Relaxed structures: AgTaN2

Biaxial strain was applied to AgTaN2 in the (0001) plane. Positive strain is tensile. The atoms and the rest of the lattice relaxed, so that the only stress is the imposed one.

AgTaN2 (R-3m), -1% biaxial strain in the (0001) plane, relaxed in r2SCAN (VASP):
{"group": "R-3m", "cell": {"a": 3.111, "c": 18.988}, "sites": [["Ag", "3a", 0, 0, 0], ["N", "6c", 0, 0, 0.1105], ["Ta", "3b", 0, 0, 0.5]]}

AgTaN2 (R-3m), -1% biaxial strain in the (0001) plane, relaxed in PBE (VASP):
{"group": "R-3m", "cell": {"a": 3.126, "c": 19.083}, "sites": [["Ag", "3a", 0, 0, 0], ["N", "6c", 0, 0, 0.1104], ["Ta", "3b", 0, 0, 0.5]]}

AgTaN2 (R-3m), +1% biaxial strain in the (0001) plane, relaxed in r2SCAN (VASP):
{"group": "R-3m", "cell": {"a": 3.174, "c": 18.815}, "sites": [["Ag", "3a", 0, 0, 0], ["N", "6c", 0, 0, 0.1114], ["Ta", "3b", 0, 0, 0.5]]}

AgTaN2 (R-3m), +1% biaxial strain in the (0001) plane, relaxed in PBE (VASP):
{"group": "R-3m", "cell": {"a": 3.189, "c": 18.903}, "sites": [["Ag", "3a", 0, 0, 0], ["N", "6c", 0, 0, 0.1113], ["Ta", "3b", 0, 0, 0.5]]}

AgTaN2 (R-3m), +2% biaxial strain in the (0001) plane, relaxed in r2SCAN (VASP):
{"group": "R-3m", "cell": {"a": 3.205, "c": 18.727}, "sites": [["Ag", "3a", 0, 0, 0], ["N", "6c", 0, 0, 0.1119], ["Ta", "3b", 0, 0, 0.5]]}

AgTaN2 (R-3m), +2% biaxial strain in the (0001) plane, relaxed in PBE (VASP):
{"group": "R-3m", "cell": {"a": 3.221, "c": 18.813}, "sites": [["Ag", "3a", 0, 0, 0], ["N", "6c", 0, 0, 0.1118], ["Ta", "3b", 0, 0, 0.5]]}

AgTaN2 (R-3m), +2% biaxial strain in the (0001) plane, other dimensions held, relaxed in r2SCAN (VASP):
{"group": "R-3m", "cell": {"a": 3.205, "c": 18.902}, "sites": [["Ag", "3a", 0, 0, 0], ["N", "6c", 0, 0, 0.112], ["Ta", "3b", 0, 0, 0.5]]}

AgTaN2 (R-3m), +2% biaxial strain in the (0001) plane, other dimensions held, relaxed in PBE (VASP):
{"group": "R-3m", "cell": {"a": 3.221, "c": 18.994}, "sites": [["Ag", "3a", 0, 0, 0], ["N", "6c", 0, 0, 0.1119], ["Ta", "3b", 0, 0, 0.5]]}
